Relaxed structures: TiSiC2

The Si and Ti atoms of TiSiC2 were arranged in different patterns on the sites that they share. All patterns used one cell of 16 atoms with 8 of these sites, and the atoms and the lattice relaxed.

TiSiC2 (P3m1), P3m1 order with 38% unlike pairs, relaxed in PBE (Quantum ESPRESSO):
{"group": "P3m1", "cell": {"a": 3.217, "c": 21.119}, "sites": [["C", "1a", 0, 0, 0.2589], ["C", "1a", 0, 0, 0.4955], ["C", "1a", 0, 0, 0.7437], ["C", "1a", 0, 0, 0.9921], ["C", "1b", "1/3", "2/3", 0.1255], ["C", "1b", "1/3", "2/3", 0.6283], ["C", "1c", "2/3", "1/3", 0.3772], ["C", "1c", "2/3", "1/3", 0.8767], ["Si", "1a", 0, 0, 0.3494], ["Si", "1b", "1/3", "2/3", 0.7172], ["Si", "1c", "2/3", "1/3", 0.469], ["Si", "1c", "2/3", "1/3", 0.9658], ["Ti", "1a", 0, 0, 0.092], ["Ti", "1a", 0, 0, 0.5949], ["Ti", "1a", 0, 0, 0.8432], ["Ti", "1b", "1/3", "2/3", 0.2228]]}

TiSiC2 (P3m1), P3m1 order with 25% unlike pairs, relaxed in PBE (Quantum ESPRESSO):
{"group": "P3m1", "cell": {"a": 3.197, "c": 21.365}, "sites": [["C", "1a", 0, 0, 0.0103], ["C", "1a", 0, 0, 0.2455], ["C", "1a", 0, 0, 0.4949], ["C", "1a", 0, 0, 0.7597], ["C", "1b", "1/3", "2/3", 0.1275], ["C", "1b", "1/3", "2/3", 0.6273], ["C", "1c", "2/3", "1/3", 0.3621], ["C", "1c", "2/3", "1/3", 0.8762], ["Si", "1a", 0, 0, 0.099], ["Si", "1a", 0, 0, 0.3355], ["Si", "1a", 0, 0, 0.8492], ["Si", "1b", "1/3", "2/3", 0.2172], ["Ti", "1a", 0, 0, 0.5914], ["Ti", "1b", "1/3", "2/3", 0.7228], ["Ti", "1c", "2/3", "1/3", 0.4597], ["Ti", "1c", "2/3", "1/3", 0.9737]]}

TiSiC2 (P3m1), P3m1 order with 12% unlike pairs, relaxed in PBE (Quantum ESPRESSO):
{"group": "P3m1", "cell": {"a": 3.201, "c": 21.284}, "sites": [["C", "1a", 0, 0, 0.0147], ["C", "1a", 0, 0, 0.2511], ["C", "1a", 0, 0, 0.4863], ["C", "1a", 0, 0, 0.7493], ["C", "1b", "1/3", "2/3", 0.1325], ["C", "1b", "1/3", "2/3", 0.6186], ["C", "1c", "2/3", "1/3", 0.3686], ["C", "1c", "2/3", "1/3", 0.882], ["Si", "1a", 0, 0, 0.1038], ["Si", "1a", 0, 0, 0.3409], ["Si", "1b", "1/3", "2/3", 0.2225], ["Si", "1c", "2/3", "1/3", 0.4593], ["Ti", "1a", 0, 0, 0.5845], ["Ti", "1a", 0, 0, 0.846], ["Ti", "1b", "1/3", "2/3", 0.7141], ["Ti", "1c", "2/3", "1/3", 0.9779]]}
